Relaxed structures: Ti2Pd3Te8Se2

One point defect at a time was put into Ti2Pd3Te8Se2: Ti-on-Pd antisite (site 3 of 3); Te-on-Pd antisite (site 3 of 3); Te vacancy (site 8 of 8). The perfect cell has 45 atoms. Its lattice was held, and the atoms relaxed.

Ti2Pd3Te8Se2 (P3m1), relaxed in r2SCAN+D3(BJ):
{"group": "P3m1", "cell": {"a": 3.897, "c": 28.566}, "sites": [["Pd", "1a", 0, 0, 0.2023], ["Pd", "1a", 0, 0, 0.391], ["Pd", "1a", 0, 0, 0.8082], ["Se", "1b", "1/3", "2/3", 0.8521], ["Se", "1c", "2/3", "1/3", 0.9484], ["Te", "1b", "1/3", "2/3", 0.0526], ["Te", "1b", "1/3", "2/3", 0.2528], ["Te", "1b", "1/3", "2/3", 0.4415], ["Te", "1b", "1/3", "2/3", 0.6592], ["Te", "1c", "2/3", "1/3", 0.152], ["Te", "1c", "2/3", "1/3", 0.3408], ["Te", "1c", "2/3", "1/3", 0.5445], ["Te", "1c", "2/3", "1/3", 0.7602], ["Ti", "1a", 0, 0, 0.6018], ["Ti", "1a", 0, 0, 0.9927]]}

Ti2Pd3Te8Se2 (P3m1), relaxed in rVV10:
{"group": "P3m1", "cell": {"a": 3.967, "c": 29.005}, "sites": [["Pd", "1a", 0, 0, 0.191], ["Pd", "1a", 0, 0, 0.6072], ["Pd", "1a", 0, 0, 0.7994], ["Se", "1b", "1/3", "2/3", 0.053], ["Se", "1c", "2/3", "1/3", 0.1467], ["Te", "1b", "1/3", "2/3", 0.2395], ["Te", "1b", "1/3", "2/3", 0.4545], ["Te", "1b", "1/3", "2/3", 0.6581], ["Te", "1b", "1/3", "2/3", 0.8503], ["Te", "1c", "2/3", "1/3", 0.3402], ["Te", "1c", "2/3", "1/3", 0.5563], ["Te", "1c", "2/3", "1/3", 0.7483], ["Te", "1c", "2/3", "1/3", 0.9491], ["Ti", "1a", 0, 0, 0.0091], ["Ti", "1a", 0, 0, 0.3974]]}

A neutral Ti-on-Pd antisite (site 3 of 3) in Ti2Pd3Te8Se2 (P3m1), 45-atom cell, relaxed in r2SCAN+D3(BJ):
45
Lattice="0 6.7502 0 -5.8458 -3.3751 0 0 0 28.5665" pbc="T T T"
Ti -3.907 0.004 0.355
Ti -0.017 0.01 0.367
Ti -1.956 3.383 0.355
Se -1.965 -1.121 1.627
Se -3.898 2.251 1.623
Se -0.011 2.263 1.627
Se -3.904 -2.246 4.288
Se -1.955 1.13 4.288
Se -0.006 4.505 4.288
Pd -3.904 0.005 5.534
Pd -0.006 0.005 5.535
Pd -1.955 3.38 5.534
Te -1.956 -1.121 6.897
Te -3.904 2.255 6.897
Te -0.007 2.255 6.897
Te -3.907 -2.245 9.703
Te -1.953 1.128 9.701
Te -0.008 4.507 9.703
Ti -3.904 0.007 11.333
Ti -0.006 0.005 11.343
Ti -1.957 3.378 11.333
Te -1.959 -1.122 12.968
Te -3.902 2.253 12.963
Te -0.007 2.259 12.968
Te -3.911 -2.252 15.809
Te -1.958 1.131 15.784
Te -0.004 4.514 15.809
Pd -3.899 0.012 17.226
Pd -0.028 0.017 17.22
Pd -1.959 3.372 17.226
Te -3.944 2.278 18.628
Te -5.844 -1.118 18.67
Te -1.953 5.621 18.67
Te -1.928 1.114 21.02
Te -5.724 1.127 21.313
Te -3.838 4.395 21.313
Pd -3.747 -0.042 22.728
Pd -1.836 3.267 22.728
Ti -0.215 0.125 22.795
Te -3.909 2.258 24.093
Te -5.697 -1.102 24.327
Te -1.894 5.486 24.327
Te -3.918 -2.26 27.233
Te -1.953 1.128 27.199
Te -0.001 4.525 27.233

A neutral Ti-on-Pd antisite (site 3 of 3) in Ti2Pd3Te8Se2 (P3m1), 45-atom cell, relaxed in rVV10:
45
Lattice="0 6.871 0 -5.9504 -3.4355 0 0 0 29.0047" pbc="T T T"
Ti -3.978 0.004 0.372
Ti -0.021 0.013 0.381
Ti -1.992 3.444 0.372
Se -2.005 -1.138 1.656
Se -3.972 2.294 1.651
Se -0.016 2.306 1.656
Se -3.975 -2.286 4.3
Se -1.991 1.15 4.3
Se -0.007 4.587 4.3
Pd -3.975 0.005 5.577
Pd -0.008 0.005 5.578
Pd -1.991 3.441 5.577
Te -1.992 -1.14 6.977
Te -3.975 2.296 6.978
Te -0.008 2.296 6.977
Te -3.972 -2.289 9.836
Te -1.983 1.146 9.834
Te -0.003 4.585 9.836
Ti -3.968 0.004 11.484
Ti -0.003 0.002 11.496
Ti -1.987 3.435 11.484
Te -1.989 -1.146 13.142
Te -3.966 2.291 13.137
Te -0.002 2.297 13.142
Te -1.985 1.147 16
Te -5.949 1.155 16.021
Te -3.974 4.575 16.021
Pd -3.961 0.007 17.476
Pd -0.021 0.013 17.47
Pd -1.986 3.428 17.476
Te -4.008 2.315 18.918
Te -5.939 -1.141 18.96
Te -1.981 5.715 18.96
Te -1.966 1.136 21.401
Te -5.836 1.155 21.693
Te -3.918 4.478 21.693
Pd -3.821 -0.039 23.149
Pd -1.876 3.33 23.149
Ti -0.228 0.132 23.197
Te -3.997 2.309 24.546
Te -5.811 -1.139 24.773
Te -1.919 5.603 24.773
Te -1.995 1.152 27.627
Te -3.992 -2.3 27.663
Te -0.004 4.609 27.663

A neutral Te-on-Pd antisite (site 3 of 3) in Ti2Pd3Te8Se2 (P3m1), 45-atom cell, relaxed in r2SCAN+D3(BJ):
{"group": "P31m", "cell": {"a": 6.75, "c": 28.566}, "sites": [["Pd", "1a", 0, 0, 0.1944], ["Pd", "1a", 0, 0, 0.6019], ["Pd", "2b", "1/3", "2/3", 0.1945], ["Pd", "2b", "1/3", "2/3", 0.6019], ["Pd", "2b", "1/3", "2/3", 0.7953], ["Se", "3c", 0, 0.3336, 0.0586], ["Se", "3c", 0, 0.6666, 0.1509], ["Te", "1a", 0, 0, 0.7994], ["Te", "3c", 0, 0.3324, 0.6525], ["Te", "3c", 0, 0.3333, 0.2421], ["Te", "3c", 0, 0.3333, 0.4536], ["Te", "3c", 0, 0.3646, 0.8525], ["Te", "3c", 0, 0.6445, 0.7393], ["Te", "3c", 0, 0.6668, 0.3394], ["Te", "3c", 0, 0.668, 0.9548], ["Te", "3c", 0, 0.6685, 0.5523], ["Ti", "1a", 0, 0, 0.0148], ["Ti", "1a", 0, 0, 0.3966], ["Ti", "2b", "1/3", "2/3", 0.0141], ["Ti", "2b", "1/3", "2/3", 0.3966]]}

A neutral Te-on-Pd antisite (site 3 of 3) in Ti2Pd3Te8Se2 (P3m1), 45-atom cell, relaxed in rVV10:
{"group": "P31m", "cell": {"a": 6.871, "c": 29.005}, "sites": [["Pd", "1a", 0, 0, 0.193], ["Pd", "1a", 0, 0, 0.601], ["Pd", "2b", "1/3", "2/3", 0.1931], ["Pd", "2b", "1/3", "2/3", 0.6013], ["Pd", "2b", "1/3", "2/3", 0.7978], ["Se", "3c", 0, 0.3337, 0.0589], ["Se", "3c", 0, 0.6665, 0.1491], ["Te", "1a", 0, 0, 0.8015], ["Te", "3c", 0, 0.3318, 0.6524], ["Te", "3c", 0, 0.3332, 0.2412], ["Te", "3c", 0, 0.3334, 0.4526], ["Te", "3c", 0, 0.3648, 0.8554], ["Te", "3c", 0, 0.6428, 0.741], ["Te", "3c", 0, 0.6667, 0.3388], ["Te", "3c", 0, 0.668, 0.5511], ["Te", "3c", 0, 0.6684, 0.9554], ["Ti", "1a", 0, 0, 0.0154], ["Ti", "1a", 0, 0, 0.3958], ["Ti", "2b", "1/3", "2/3", 0.0146], ["Ti", "2b", "1/3", "2/3", 0.3958]]}

A neutral Te vacancy (site 8 of 8) in Ti2Pd3Te8Se2 (P3m1), 45-atom cell, relaxed in r2SCAN+D3(BJ):
{"group": "P31m", "cell": {"a": 6.75, "c": 28.566}, "sites": [["Pd", "3c", 0, 0.3337, 0.193], ["Pd", "3c", 0, 0.3341, 0.608], ["Pd", "3c", 0, 0.3367, 0.7958], ["Se", "1a", 0, 0, 0.1494], ["Se", "2b", "1/3", "2/3", 0.1489], ["Se", "3c", 0, 0.7063, 0.0502], ["Te", "1a", 0, 0, 0.3412], ["Te", "1a", 0, 0, 0.5578], ["Te", "1a", 0, 0, 0.7465], ["Te", "2b", "1/3", "2/3", 0.3412], ["Te", "2b", "1/3", "2/3", 0.5576], ["Te", "2b", "1/3", "2/3", 0.7455], ["Te", "2b", "1/3", "2/3", 0.9476], ["Te", "3c", 0, 0.6666, 0.4557], ["Te", "3c", 0, 0.6668, 0.2408], ["Te", "3c", 0, 0.6678, 0.6582], ["Te", "3c", 0, 0.6741, 0.8469], ["Ti", "3c", 0, 0.3333, 0.3986], ["Ti", "3c", 0, 0.3916, 0.0108]]}

A neutral Te vacancy (site 8 of 8) in Ti2Pd3Te8Se2 (P3m1), 45-atom cell, relaxed in rVV10:
{"group": "P31m", "cell": {"a": 6.871, "c": 29.005}, "sites": [["Pd", "3c", 0, 0.3338, 0.1917], ["Pd", "3c", 0, 0.3341, 0.6067], ["Pd", "3c", 0, 0.3371, 0.7983], ["Se", "1a", 0, 0, 0.1479], ["Se", "2b", "1/3", "2/3", 0.1471], ["Se", "3c", 0, 0.7063, 0.0512], ["Te", "1a", 0, 0, 0.3404], ["Te", "1a", 0, 0, 0.5559], ["Te", "1a", 0, 0, 0.7481], ["Te", "2b", "1/3", "2/3", 0.3404], ["Te", "2b", "1/3", "2/3", 0.5558], ["Te", "2b", "1/3", "2/3", 0.7473], ["Te", "2b", "1/3", "2/3", 0.9489], ["Te", "3c", 0, 0.6667, 0.4546], ["Te", "3c", 0, 0.6669, 0.2401], ["Te", "3c", 0, 0.6681, 0.6576], ["Te", "3c", 0, 0.6753, 0.85], ["Ti", "3c", 0, 0.3334, 0.3975], ["Ti", "3c", 0, 0.3925, 0.012]]}
